Relaxed structures from a DFT study of P on Si's site in HfSiO4 (I41/amd)

They can include metastable forms and reference structures, such as a clean host or a free molecule. Learned potentials proposed many of the starting structures, and made any amorphous part.

A periodic cell (Hf16O64PSi15, charge +1), relaxed in DD-RSH-CAM:
96
Lattice="6.5812 -6.5812 5.9708 6.5812 6.5812 5.9708 -6.5812 -6.5812 5.9708" pbc="T T T"
O -1.201 -1.647 2.651
O 1.202 -1.646 2.652
Si 0 -1.642 3.734
Hf 3.337 1.643 3.716
O 3.294 -2.851 4.148
O 3.29 -0.438 4.149
O 0.001 -2.843 4.811
O 0 -0.421 4.793
Hf 0 -4.936 5.224
Si 3.291 -1.646 5.225
O -2.094 -4.936 5.639
O 2.095 -4.937 5.637
O 2.085 1.646 5.607
O 4.495 1.646 5.635
O -4.517 -4.936 5.658
O 4.517 -4.936 5.656
O 2.085 -1.643 6.302
O 4.5 -1.649 6.302
Si -3.294 -4.936 6.716
Si 3.295 -4.936 6.715
Hf 0 -1.653 6.72
Hf 6.583 -1.598 6.73
Si 3.283 1.645 6.704
Hf 6.583 4.887 6.731
O 0.001 -6.141 7.137
O 0.001 -3.733 7.137
O 6.581 0.444 7.132
O 6.581 2.845 7.132
O 6.58 -6.097 7.222
O 6.582 -3.772 7.227
O -3.287 -6.139 7.797
O 3.289 -6.138 7.797
O -3.289 -3.734 7.798
O 3.289 -3.735 7.798
O 3.279 0.443 7.783
O 3.279 2.847 7.782
Hf -3.287 -8.231 8.21
Hf 3.287 -8.231 8.213
Si 0 -4.936 8.207
P 6.582 -4.936 8.21
Hf 3.285 -1.641 8.21
Si 6.582 1.644 8.213
O -1.202 -8.239 8.637
O 1.203 -8.239 8.637
O -1.202 -1.635 8.638
O 1.202 -1.635 8.638
O 5.38 -1.643 8.623
O 7.784 -1.643 8.623
O 5.419 -4.937 9.196
O 7.744 -4.939 9.197
O -1.2 -4.936 9.289
O 1.201 -4.936 9.288
O 5.377 1.644 9.283
O 7.785 1.644 9.284
Si 0 -8.234 9.716
Hf 3.243 -4.938 9.692
Si 0.001 -1.638 9.717
Si 6.581 -1.649 9.704
Hf 3.299 1.645 9.701
Hf 9.863 1.646 9.696
O 3.288 -9.433 10.119
O 3.293 -7.018 10.119
O 3.294 -2.854 10.119
O 9.869 -2.854 10.119
O 3.289 -0.44 10.118
O 9.875 -0.441 10.119
O 0 -9.433 10.812
O 0 -7.022 10.784
O 0 -2.851 10.785
O 6.582 -2.873 10.762
O 0 -0.439 10.813
O 6.582 -0.45 10.783
Hf 0.002 -11.517 11.147
Si 3.291 -8.227 11.195
Hf 0.003 -4.937 11.197
Hf 6.581 -4.939 11.245
Si 3.291 -1.646 11.195
Si 9.873 -1.646 11.195
O 2.086 -4.936 11.607
O 4.498 -4.936 11.578
O 2.082 -8.23 12.271
O 4.497 -8.225 12.271
O 2.083 -1.643 12.272
O 4.496 -1.649 12.272
O 8.667 -1.648 12.273
O 11.08 -1.644 12.273
Si 3.299 -4.937 12.675
Hf 6.58 -1.637 12.693
O 6.582 -6.137 13.103
O 6.582 -3.735 13.103
O 3.303 -6.139 13.754
O 3.303 -3.733 13.753
Hf 3.296 -8.221 14.177
Si 6.581 -4.937 14.181
O 5.381 -4.936 15.26
O 7.782 -4.936 15.258

A periodic cell (Hf16O64PSi15, net moment 1 μB), relaxed in DD-RSH-CAM:
96
Lattice="6.5812 -6.5812 5.9708 6.5812 6.5812 5.9708 -6.5812 -6.5812 5.9708" pbc="T T T"
O -1.204 -1.648 2.63
O 1.208 -1.646 2.638
Si -0.001 -1.595 3.71
Hf 3.297 1.654 3.721
O 3.288 -2.848 4.147
O 3.292 -0.437 4.146
O 0 -2.818 4.786
O -0.003 -0.411 4.814
Hf 0.002 -4.922 5.212
Si 3.296 -1.643 5.223
O -4.481 -4.914 5.624
O -2.077 -4.94 5.64
O 2.084 -4.942 5.641
O 4.491 -4.929 5.631
O 2.084 1.649 5.633
O 4.495 1.638 5.635
O 4.501 -1.66 6.305
O 2.089 -1.634 6.293
Si -3.287 -4.93 6.71
Si 3.293 -4.93 6.713
Hf -0.001 -1.645 6.697
Si 3.29 1.644 6.711
Hf 6.586 4.894 6.686
Hf 6.58 -1.689 6.76
O 6.64 -6.16 6.975
O 0.002 -6.144 7.135
O 0.001 -3.734 7.12
O 6.581 0.403 7.143
O 6.584 2.816 7.119
O 6.562 -3.907 7.26
O -3.31 -6.135 7.79
O 3.322 -6.131 7.797
O -3.268 -3.727 7.786
O 3.264 -3.723 7.785
O 3.29 0.439 7.786
O 3.291 2.851 7.785
Hf -3.293 -8.228 8.208
Hf 3.297 -8.225 8.21
Si 0 -4.935 8.202
Hf 3.285 -1.647 8.208
Si 6.583 1.622 8.205
P 6.559 -5.147 8.281
O -1.203 -8.249 8.648
O 1.206 -8.248 8.649
O -1.207 -1.672 8.607
O 1.205 -1.668 8.606
O 5.378 -1.662 8.636
O 7.783 -1.667 8.632
O -1.205 -4.943 9.278
O 1.203 -4.942 9.28
O 5.368 -4.75 9.297
O 7.779 -4.818 9.264
O 5.377 1.643 9.279
O 7.787 1.642 9.281
Si 0.001 -8.252 9.729
Hf 3.283 -4.921 9.701
Si -0.001 -1.677 9.678
Si 6.582 -1.651 9.716
Hf 3.295 1.649 9.7
Hf 9.872 1.645 9.703
O 3.298 -9.426 10.114
O 3.293 -7.015 10.119
O 3.279 -2.844 10.12
O 9.877 -2.849 10.121
O 3.293 -0.436 10.116
O 9.87 -0.441 10.115
O -0.002 -0.467 10.732
O 0.001 -9.446 10.835
O -0.001 -7.041 10.793
O 0 -2.877 10.762
O 6.591 -2.828 10.821
O 6.583 -0.429 10.772
Hf 0.007 -11.549 11.184
Si 3.286 -8.223 11.193
Hf 0 -4.966 11.191
Hf 6.577 -4.906 11.224
Si 3.294 -1.639 11.193
Si 9.872 -1.642 11.194
O 2.083 -4.942 11.61
O 4.494 -4.932 11.616
O 2.079 -8.243 12.274
O 4.491 -8.217 12.265
O 2.087 -1.654 12.262
O 4.496 -1.636 12.276
O 8.672 -1.633 12.279
O 11.082 -1.649 12.26
Si 3.286 -4.938 12.688
Hf 6.583 -1.636 12.701
O 6.581 -6.141 13.108
O 6.582 -3.733 13.112
O 3.286 -6.144 13.761
O 3.288 -3.732 13.762
Hf 3.295 -8.23 14.176
Si 6.581 -4.942 14.185
O 5.373 -4.939 15.252
O 7.79 -4.938 15.251

A periodic cell (Hf16O64PSi15, charge -1), relaxed in DD-RSH-CAM:
96
Lattice="6.5812 -6.5812 5.9708 6.5812 6.5812 5.9708 -6.5812 -6.5812 5.9708" pbc="T T T"
O 1.189 -1.642 2.642
O -1.217 -1.641 2.656
Si -0.006 -1.648 3.727
Hf 3.193 1.645 3.761
O 3.269 -2.84 4.128
O 3.307 -0.448 4.16
O 0.017 -2.861 4.799
O -0.029 -0.463 4.808
Si 3.282 -1.653 5.224
Hf 0.093 -4.935 5.265
O 4.511 -4.936 5.43
O -4.496 -4.936 5.633
O -2.073 -4.936 5.661
O 2.186 -4.936 5.676
O 4.537 1.646 5.689
O 2.128 1.646 5.762
O 4.49 -1.68 6.299
O 2.08 -1.621 6.3
Si -3.297 -4.936 6.728
Hf -0.004 -1.635 6.704
Hf 6.569 -1.641 6.724
Hf 6.569 4.932 6.726
Si 3.499 -4.936 6.766
Si 3.354 1.645 6.775
O 0.02 -6.141 7.142
O 6.444 -6.107 7.12
O 6.444 -3.765 7.12
O 0.02 -3.73 7.142
O 6.587 0.435 7.151
O 6.587 2.855 7.15
P 5.591 -4.936 7.72
O -3.299 -6.151 7.785
O 3.166 -6.174 7.82
O -3.299 -3.721 7.785
O 3.166 -3.698 7.82
O 3.359 0.434 7.838
O 3.359 2.857 7.837
Hf -3.297 -8.21 8.218
Hf 3.268 -8.213 8.225
Si -0.006 -4.936 8.219
Hf 3.268 -1.659 8.224
Si 6.598 1.646 8.223
O -1.209 -8.226 8.628
O 1.199 -8.23 8.633
O -1.209 -1.646 8.628
O 1.199 -1.642 8.633
O 5.365 -1.649 8.627
O 7.77 -1.649 8.613
O -1.2 -4.935 9.29
O 1.181 -4.936 9.321
O 5.376 -4.936 9.253
O 5.408 1.645 9.308
O 7.807 1.645 9.294
O 7.876 -4.935 9.473
Si -0.006 -8.22 9.699
Hf 3.217 -4.936 9.738
Si -0.006 -1.652 9.7
Si 6.575 -1.642 9.698
Hf 3.348 1.646 9.732
Hf 9.885 1.646 9.685
O 3.286 -9.433 10.137
O 3.27 -7.024 10.143
O 3.27 -2.848 10.143
O 9.889 -2.842 10.13
O 9.851 -0.45 10.099
O 3.286 -0.439 10.137
O 0.014 -9.431 10.764
O -0.011 -7.029 10.79
O -0.011 -2.843 10.791
O 6.552 -2.827 10.78
O 0.014 -0.44 10.765
O 6.598 -0.43 10.77
Hf 0.044 -11.517 11.053
Hf 6.708 -4.936 11.069
Si 3.281 -8.232 11.211
Hf -0.025 -4.936 11.188
Si 3.28 -1.64 11.21
Si 9.864 -1.637 11.194
O 2.079 -4.936 11.625
O 4.497 -4.936 11.564
O 2.067 -8.239 12.275
O 4.488 -8.236 12.277
O 8.662 -1.669 12.27
O 2.067 -1.632 12.275
O 4.488 -1.635 12.278
O 11.071 -1.61 12.27
Si 3.324 -4.936 12.67
Hf 6.577 -1.655 12.677
O 6.626 -6.163 13.08
O 6.626 -3.709 13.079
O 3.308 -6.148 13.74
O 3.308 -3.723 13.739
Si 6.63 -4.936 14.107
Hf 3.285 -8.243 14.186
O 5.426 -4.936 15.174
O 7.827 -4.936 15.212

A periodic cell (Hf16O64PSi15, charge -2, net moment 1 μB), relaxed in DD-RSH-CAM:
96
Lattice="6.5812 -6.5812 5.9708 6.5812 6.5812 5.9708 -6.5812 -6.5812 5.9708" pbc="T T T"
O -1.208 -1.632 2.638
O 1.2 -1.631 2.618
Si 0.001 -1.624 3.701
Hf 3.339 1.671 3.791
O 3.27 -2.839 4.151
O 3.294 -0.435 4.182
O -0.022 -2.841 4.78
O 0.057 -0.441 4.788
Si 3.297 -1.65 5.236
Hf -0.115 -4.932 5.258
O -4.53 -4.957 5.473
O 4.439 -4.895 5.594
O -2.209 -4.957 5.685
O 2.037 -4.937 5.666
O 2.098 1.631 5.664
O 4.509 1.64 5.668
O 2.094 -1.66 6.303
O 4.509 -1.676 6.303
Si 3.273 -4.937 6.717
Hf 6.596 -1.725 6.745
Hf 0 -1.638 6.678
Si 3.286 1.634 6.734
Hf 6.573 4.956 6.659
O 6.514 -6.175 6.824
Si -3.543 -4.979 6.804
O -0.033 -6.15 7.148
O 6.736 -3.819 7.134
O -0.031 -3.742 7.125
O 6.563 2.827 7.137
O 6.57 0.4 7.161
O -3.121 -6.187 7.845
O 3.299 -6.157 7.77
O -3.223 -3.706 7.802
O 3.298 -3.732 7.788
O 3.302 0.417 7.793
O 3.294 2.852 7.794
P 7.444 -5.085 7.899
Hf -3.286 -8.21 8.221
Hf 3.295 -8.219 8.217
Si 0 -4.939 8.22
Hf 3.296 -1.673 8.216
Si 6.557 1.626 8.215
O -1.207 -8.253 8.646
O 1.202 -8.24 8.634
O -1.206 -1.699 8.58
O 1.212 -1.715 8.582
O 5.386 -1.675 8.62
O 7.794 -1.648 8.652
O -1.18 -4.92 9.324
O 1.207 -4.949 9.277
O 5.35 1.642 9.297
O 7.748 1.645 9.302
O 7.891 -4.552 9.409
O 5.313 -4.926 9.481
Si 0.002 -1.713 9.642
Si 0.001 -8.243 9.713
Hf 3.411 -4.942 9.732
Si 6.576 -1.635 9.711
Hf 3.266 1.637 9.723
Hf 9.812 1.65 9.717
O 3.293 -9.428 10.109
O 3.269 -7.033 10.123
O 3.276 -2.855 10.134
O 9.939 -2.827 10.14
O 3.306 -0.466 10.097
O 9.865 -0.43 10.137
O -0.013 -0.476 10.635
O -0.017 -9.447 10.785
O 0.005 -7.045 10.792
O 0.004 -2.875 10.764
O 6.548 -2.784 10.831
O 6.552 -0.41 10.767
Hf -0.053 -11.568 11.102
Hf 6.508 -4.899 11.074
Si 3.288 -8.235 11.192
Hf 0.027 -4.963 11.197
Si 3.295 -1.648 11.194
Si 9.871 -1.63 11.207
O 2.052 -4.952 11.653
O 4.465 -4.938 11.73
O 2.087 -8.255 12.274
O 4.498 -8.201 12.251
O 4.487 -1.667 12.281
O 2.083 -1.607 12.255
O 8.658 -1.642 12.271
O 11.072 -1.649 12.273
Si 3.237 -4.945 12.739
Hf 6.566 -1.655 12.693
O 6.55 -6.178 13.091
O 6.548 -3.721 13.09
O 3.227 -6.158 13.801
O 3.219 -3.728 13.797
Si 6.541 -4.95 14.124
Hf 3.299 -8.257 14.184
O 5.329 -4.943 15.204
O 7.756 -4.944 15.177

A periodic cell (Hf16O64PSi15, charge -3), relaxed in DD-RSH-CAM:
96
Lattice="6.5812 -6.5812 5.9708 6.5812 6.5812 5.9708 -6.5812 -6.5812 5.9708" pbc="T T T"
O 1.198 -1.666 2.612
O -1.219 -1.629 2.646
Si 0.002 -1.607 3.688
Hf 3.36 1.695 3.804
O 3.268 -2.827 4.141
O 3.297 -0.425 4.18
O -0.03 -2.827 4.775
O 0.054 -0.43 4.786
Si 3.304 -1.642 5.228
Hf -0.147 -4.924 5.257
O -4.54 -4.97 5.472
O 4.407 -4.85 5.582
O -2.231 -4.952 5.69
O 2.015 -4.935 5.67
O 2.103 1.628 5.682
O 4.514 1.636 5.678
O 2.099 -1.651 6.286
O 4.509 -1.681 6.302
Hf 6.566 4.972 6.631
O 6.332 -6.271 6.693
Si 3.258 -4.93 6.714
Hf 0.004 -1.639 6.663
Si 3.293 1.632 6.746
Hf 6.602 -1.788 6.752
Si -3.616 -4.971 6.852
O -0.041 -3.75 7.115
O 6.765 -3.831 7.136
O 6.554 2.796 7.127
O -0.039 -6.154 7.152
O 6.571 0.374 7.168
O -3.1 -6.193 7.846
O 3.297 -6.154 7.764
O -3.174 -3.688 7.802
O 3.285 -3.728 7.785
O 3.31 0.411 7.795
O 3.3 2.85 7.801
P 7.453 -5.112 8.05
Hf -3.292 -8.201 8.219
Hf 3.301 -8.219 8.213
Si 0.002 -4.939 8.217
Hf 3.302 -1.677 8.207
Si 6.554 1.608 8.211
O 1.226 -1.777 8.54
O -1.204 -8.262 8.645
O 1.2 -8.247 8.634
O -1.192 -1.717 8.558
O 5.387 -1.695 8.632
O 7.801 -1.643 8.665
O -1.168 -4.921 9.326
O 1.212 -4.947 9.27
O 5.346 1.637 9.297
O 7.742 1.645 9.302
O 5.295 -4.802 9.505
O 7.974 -4.396 9.463
Si 0.026 -1.747 9.606
Si 0.001 -8.252 9.718
Hf 3.396 -4.934 9.741
Si 6.579 -1.628 9.716
Hf 3.259 1.639 9.74
Hf 9.808 1.66 9.721
O 3.291 -9.422 10.11
O 3.271 -7.03 10.121
O 3.251 -2.85 10.143
O 9.988 -2.804 10.142
O 3.31 -0.468 10.091
O 9.873 -0.416 10.15
O 0.068 -0.481 10.525
O 0.009 -2.889 10.749
O -0.025 -9.452 10.787
O 0.009 -7.047 10.783
O 6.542 -0.399 10.766
O 6.55 -2.761 10.85
Hf -0.064 -11.611 11.137
Hf 6.522 -4.879 11.063
Si 3.288 -8.23 11.192
Hf 0.025 -4.976 11.209
Si 3.293 -1.64 11.195
Si 9.873 -1.621 11.211
O 2.06 -4.957 11.651
O 4.474 -4.964 11.747
O 4.5 -8.185 12.243
O 2.093 -8.259 12.276
O 4.489 -1.67 12.277
O 11.056 -1.684 12.282
O 2.09 -1.59 12.258
O 8.653 -1.637 12.266
Si 3.242 -4.951 12.743
Hf 6.564 -1.654 12.701
O 6.566 -6.188 13.101
O 6.545 -3.731 13.084
O 3.218 -6.158 13.808
O 3.219 -3.73 13.792
Si 6.546 -4.956 14.13
Hf 3.31 -8.26 14.19
O 5.326 -4.947 15.199
O 7.77 -4.923 15.165

A periodic cell (Hf16O64PSi15, net moment 1 μB), relaxed in DD-RSH-CAM:
96
Lattice="6.5812 -6.5812 5.9708 6.5812 6.5812 5.9708 -6.5812 -6.5812 5.9708" pbc="T T T"
O -1.186 -1.625 2.624
O 1.22 -1.658 2.662
Si 0.003 -1.625 3.722
Hf 3.277 1.635 3.702
O 3.293 -0.442 4.141
O 3.304 -2.856 4.162
O -0.005 -2.833 4.8
O -0.028 -0.418 4.795
Hf 0.009 -4.927 5.225
Si 3.294 -1.643 5.225
O -4.458 -4.872 5.595
O -2.066 -4.931 5.647
O 2.103 -4.944 5.65
O 2.073 1.645 5.599
O 4.483 1.639 5.628
O 4.517 -4.965 5.653
O 2.081 -1.631 6.288
O 4.495 -1.645 6.31
Si -3.287 -4.931 6.704
Si 3.31 -4.933 6.727
Hf 6.573 -1.663 6.747
Hf -0.005 -1.643 6.702
Si 3.272 1.647 6.695
Hf 6.608 4.923 6.698
O 6.88 -6.151 7.004
O 0.008 -6.141 7.14
O 0.003 -3.73 7.132
O 6.577 0.42 7.144
O 6.587 2.833 7.125
O 6.517 -3.851 7.218
O -3.294 -6.143 7.775
O 3.315 -6.123 7.825
O -3.306 -3.741 7.799
O 3.277 -3.717 7.787
O 3.274 0.446 7.778
O 3.279 2.856 7.769
Hf -3.285 -8.235 8.211
Hf 3.303 -8.216 8.212
P 6.435 -5.085 8.214
Si -0.007 -4.933 8.21
Hf 3.284 -1.641 8.209
Si 6.585 1.636 8.21
O -1.198 -8.246 8.644
O -1.212 -1.672 8.617
O 1.199 -1.656 8.61
O 5.376 -1.651 8.646
O 7.777 -1.665 8.622
O 1.212 -8.239 8.652
O 7.672 -4.997 9.203
O -1.223 -4.941 9.277
O 1.191 -4.933 9.294
O 7.788 1.647 9.289
O 5.378 1.653 9.28
O 5.37 -4.634 9.412
Si 0.003 -8.247 9.726
Hf 3.28 -4.911 9.722
Si -0.004 -1.67 9.685
Si 6.587 -1.644 9.718
Hf 9.876 1.64 9.716
Hf 3.301 1.66 9.691
O 3.316 -9.413 10.102
O 3.302 -7.006 10.133
O 9.855 -2.861 10.124
O 3.265 -2.833 10.118
O 9.87 -0.451 10.113
O 3.293 -0.427 10.123
O -0.004 -0.461 10.744
O 0.002 -9.446 10.823
O -0.006 -7.036 10.793
O 0.001 -2.867 10.77
O 6.646 -2.814 10.828
O 6.588 -0.421 10.773
Hf 0.036 -11.552 11.183
Si 3.288 -8.222 11.195
Hf -0.016 -4.955 11.195
Hf 6.547 -4.902 11.211
Si 3.302 -1.636 11.195
Si 9.877 -1.649 11.196
O 2.071 -4.936 11.62
O 4.477 -4.94 11.646
O 2.076 -8.244 12.268
O 4.486 -8.229 12.277
O 2.105 -1.672 12.273
O 4.511 -1.644 12.268
O 8.686 -1.62 12.29
O 11.093 -1.636 12.259
Si 3.268 -4.941 12.706
Hf 6.596 -1.635 12.703
O 6.573 -6.145 13.107
O 6.582 -3.731 13.114
O 3.266 -6.15 13.773
O 3.282 -3.737 13.78
Hf 3.287 -8.231 14.18
Si 6.576 -4.942 14.181
O 7.788 -4.938 15.248
O 5.373 -4.946 15.255

A periodic cell (Hf16O64PSi15, atomic moments summing to 0.6 μB), relaxed in r2SCAN:
96
Lattice="6.5812 -6.5812 5.9708 6.5812 6.5812 5.9708 -6.5812 -6.5812 5.9708" pbc="T T T"
O -1.213 -1.621 2.658
O 1.214 -1.625 2.663
Si -0.001 -1.641 3.746
Hf 3.298 1.632 3.726
O 3.287 -2.866 4.143
O 3.304 -0.437 4.146
O -0.001 -2.873 4.806
O -0.008 -0.451 4.853
Hf -0.004 -4.951 5.214
Si 3.288 -1.652 5.223
O 4.493 -4.956 5.619
O -4.504 -4.943 5.629
O -2.072 -4.929 5.638
O 2.067 -4.931 5.635
O 2.075 1.641 5.639
O 4.51 1.653 5.634
O 2.074 -1.655 6.31
O 4.506 -1.638 6.297
Si -3.294 -4.942 6.714
Si 3.288 -4.942 6.71
Hf -0.004 -1.653 6.732
Hf 6.58 -1.594 6.684
Si 3.295 1.647 6.715
Hf 6.585 4.983 6.76
O 6.532 -3.702 6.973
O 0 -6.15 7.115
O -0.001 -3.716 7.131
O 6.578 0.465 7.117
O 6.58 2.903 7.141
O 6.594 -5.984 7.247
O -3.265 -6.161 7.788
O 3.269 -6.156 7.79
O -3.325 -3.728 7.8
O 3.315 -3.727 7.795
O 3.293 0.43 7.793
O 3.296 2.864 7.793
Hf -3.285 -8.227 8.206
Hf 3.284 -8.224 8.212
Si 0 -4.937 8.201
Hf 3.29 -1.644 8.211
Si 6.58 1.672 8.206
P 6.599 -4.733 8.275
O -1.217 -8.204 8.605
O 1.217 -8.201 8.604
O -1.218 -1.624 8.645
O 1.214 -1.622 8.643
O 5.364 -1.648 8.603
O 7.794 -1.649 8.598
O 5.37 -5.068 9.27
O 7.804 -5.122 9.297
O -1.214 -4.929 9.284
O 1.216 -4.929 9.281
O 5.363 1.649 9.284
O 7.796 1.648 9.285
Si 0.001 -8.194 9.68
Hf 3.283 -4.945 9.699
Si 6.581 -1.692 9.683
Si -0.001 -1.619 9.729
Hf 3.291 1.646 9.706
Hf 9.868 1.642 9.694
O 3.294 -9.445 10.111
O 3.284 -7.013 10.117
O 3.292 -2.865 10.113
O 9.867 -2.866 10.115
O 3.295 -0.43 10.114
O 9.863 -0.434 10.111
O 0 -9.417 10.737
O -0.002 -6.982 10.767
O 6.584 -2.893 10.784
O -0.001 -2.842 10.796
O 6.582 -0.46 10.763
O -0.003 -0.414 10.84
Hf -0.002 -11.487 11.178
Si 3.291 -8.231 11.193
Hf 6.582 -4.966 11.228
Hf 0.004 -4.906 11.191
Si 3.285 -1.647 11.194
Si 9.877 -1.648 11.194
O 2.073 -4.928 11.604
O 4.51 -4.94 11.602
O 2.07 -8.225 12.264
O 4.503 -8.24 12.281
O 4.505 -1.657 12.266
O 8.66 -1.655 12.27
O 2.069 -1.628 12.279
O 11.094 -1.626 12.28
Si 3.29 -4.935 12.682
Hf 6.581 -1.645 12.671
O 6.581 -6.15 13.11
O 6.582 -3.717 13.104
O 3.289 -6.154 13.759
O 3.29 -3.717 13.76
Hf 3.287 -8.227 14.177
Si 6.581 -4.929 14.185
O 5.36 -4.934 15.254
O 7.802 -4.933 15.253

A periodic cell (Hf16O64PSi15, atomic moments summing to 0.6 μB), relaxed in r2SCAN:
96
Lattice="6.5812 -6.5812 5.9708 6.5812 6.5812 5.9708 -6.5812 -6.5812 5.9708" pbc="T T T"
O 1.22 -1.667 2.659
O -1.209 -1.621 2.654
Si 0.005 -1.648 3.739
Hf 3.244 1.649 3.689
O 3.3 -2.857 4.15
O 3.271 -0.423 4.14
O -0.005 -2.869 4.814
O 0.019 -0.443 4.83
Hf 0.015 -4.94 5.235
Si 3.293 -1.641 5.226
O -4.485 -4.943 5.596
O -2.063 -4.937 5.643
O 4.538 -4.932 5.636
O 2.059 1.644 5.58
O 4.487 1.645 5.623
O 2.105 -4.936 5.657
O 2.08 -1.654 6.309
O 4.511 -1.65 6.305
Si -3.295 -4.937 6.703
Si 3.337 -4.936 6.737
Hf 0.004 -1.65 6.726
Hf 6.595 -1.638 6.723
Si 3.264 1.645 6.69
Hf 6.59 4.928 6.721
O -0.003 -6.154 7.135
O 6.713 -6.147 7.149
O -0.002 -3.721 7.135
O 6.768 -3.713 7.122
O 6.575 0.432 7.135
O 6.574 2.861 7.139
O 3.293 -6.154 7.817
O -3.315 -6.149 7.791
O -3.311 -3.722 7.787
O 3.294 -3.723 7.822
O 3.269 0.428 7.774
O 3.268 2.859 7.776
P 6.378 -4.919 8.144
Hf -3.293 -8.233 8.208
Hf 3.289 -8.227 8.208
Si -0.027 -4.937 8.214
Hf 3.291 -1.649 8.214
Si 6.583 1.645 8.218
O -1.219 -8.222 8.627
O 1.215 -8.224 8.626
O 5.373 -1.679 8.62
O -1.219 -1.646 8.63
O 1.218 -1.646 8.632
O 7.806 -1.619 8.632
O 7.629 -4.923 9.173
O -1.258 -4.937 9.279
O 1.18 -4.94 9.303
O 5.361 1.644 9.289
O 7.795 1.645 9.305
O 5.347 -4.986 9.446
Si -0.002 -8.223 9.705
Hf 3.24 -4.937 9.736
Si -0.001 -1.645 9.708
Si 6.587 -1.648 9.706
Hf 3.299 1.641 9.688
Hf 9.872 1.645 9.72
O 3.301 -9.443 10.109
O 3.284 -7.011 10.123
O 3.289 -2.866 10.127
O 9.854 -2.867 10.111
O 3.304 -0.433 10.109
O 9.884 -0.431 10.125
O 0.004 -9.443 10.781
O -0.008 -7.008 10.786
O -0.009 -2.863 10.786
O 6.588 -2.859 10.791
O 0.004 -0.427 10.788
O 6.575 -0.427 10.782
Hf 0.03 -11.516 11.163
Si 3.297 -8.229 11.196
Hf -0.031 -4.932 11.2
Hf 6.55 -4.938 11.212
Si 9.874 -1.651 11.197
Si 3.295 -1.645 11.198
O 2.046 -4.937 11.623
O 4.481 -4.935 11.654
O 2.083 -8.213 12.274
O 4.512 -8.23 12.277
O 2.077 -1.653 12.274
O 4.509 -1.642 12.279
O 8.657 -1.641 12.276
O 11.091 -1.644 12.278
Si 3.258 -4.935 12.711
Hf 6.581 -1.645 12.685
O 6.58 -6.157 13.107
O 6.578 -3.715 13.108
O 3.268 -6.153 13.785
O 3.265 -3.719 13.786
Hf 3.291 -8.221 14.185
Si 6.575 -4.936 14.176
O 5.363 -4.935 15.257
O 7.795 -4.936 15.251

A periodic cell (Hf16O64PSi15, charge -2, atomic moments summing to 0.6 μB), relaxed in r2SCAN:
96
Lattice="6.5812 -6.5812 5.9708 6.5812 6.5812 5.9708 -6.5812 -6.5812 5.9708" pbc="T T T"
O 1.208 -1.613 2.648
O -1.224 -1.638 2.68
Si 0.007 -1.656 3.742
Hf 3.158 1.653 3.745
O 3.276 -2.835 4.121
O 3.303 -0.422 4.159
O 0.032 -2.892 4.801
O 0.04 -0.496 4.866
Si 3.288 -1.642 5.223
Hf 0.12 -4.942 5.259
O 4.544 -4.909 5.465
O -4.445 -4.984 5.587
O -2.02 -4.936 5.662
O 2.203 -4.917 5.684
O 2.095 1.647 5.738
O 4.532 1.663 5.667
O 4.512 -1.69 6.288
O 2.085 -1.623 6.315
Si -3.27 -4.935 6.715
Hf 6.596 -1.659 6.666
Hf 0.016 -1.637 6.724
Hf 6.57 5.021 6.747
Si 3.553 -4.894 6.806
Si 3.336 1.653 6.755
O 6.695 -3.691 6.85
O 0.032 -6.142 7.122
O 6.442 -6.062 7.141
O 0.034 -3.711 7.147
O 6.598 0.454 7.134
O 6.591 2.905 7.157
O -3.301 -6.15 7.791
O 3.214 -6.179 7.804
O -3.301 -3.702 7.77
O 3.109 -3.676 7.848
O 3.358 0.426 7.818
O 3.348 2.876 7.825
P 5.725 -4.779 7.91
Hf -3.296 -8.201 8.214
Hf 3.28 -8.2 8.215
Si -0.008 -4.934 8.22
Hf 3.285 -1.661 8.221
Si 6.606 1.667 8.215
O -1.224 -8.157 8.585
O 1.215 -8.179 8.582
O 5.374 -1.665 8.584
O 7.803 -1.656 8.609
O -1.213 -1.63 8.631
O 1.218 -1.613 8.644
O 1.183 -4.955 9.329
O -1.229 -4.923 9.28
O 5.403 1.646 9.306
O 7.824 1.648 9.303
O 5.264 -5.329 9.421
O 7.821 -4.942 9.441
Si -0.003 -8.16 9.648
Si 6.581 -1.667 9.674
Si -0.001 -1.625 9.715
Hf 3.35 1.639 9.714
Hf 9.899 1.654 9.72
Hf 3.235 -4.962 9.764
O 3.298 -9.457 10.133
O 3.217 -7.037 10.136
O 3.293 -2.869 10.147
O 9.89 -2.851 10.116
O 3.317 -0.441 10.114
O 9.872 -0.433 10.105
O 0.013 -9.409 10.648
O -0.006 -6.987 10.774
O 6.52 -2.863 10.763
O -0.005 -2.837 10.795
O 0.017 -0.41 10.793
O 6.603 -0.439 10.756
Hf 0.063 -11.465 11.11
Hf 6.645 -4.972 11.077
Si 3.294 -8.244 11.206
Hf -0.028 -4.907 11.197
Si 3.286 -1.641 11.205
Si 9.875 -1.638 11.192
O 2.061 -4.929 11.636
O 4.501 -4.92 11.633
O 2.082 -8.218 12.278
O 4.519 -8.23 12.272
O 8.652 -1.674 12.253
O 2.062 -1.613 12.275
O 4.499 -1.628 12.278
O 11.086 -1.617 12.28
Si 3.297 -4.924 12.704
Hf 6.58 -1.651 12.652
O 6.614 -6.162 13.087
O 6.612 -3.683 13.088
O 3.288 -6.153 13.767
O 3.278 -3.696 13.766
Si 6.621 -4.922 14.125
Hf 3.289 -8.231 14.185
O 5.394 -4.928 15.18
O 7.846 -4.93 15.208
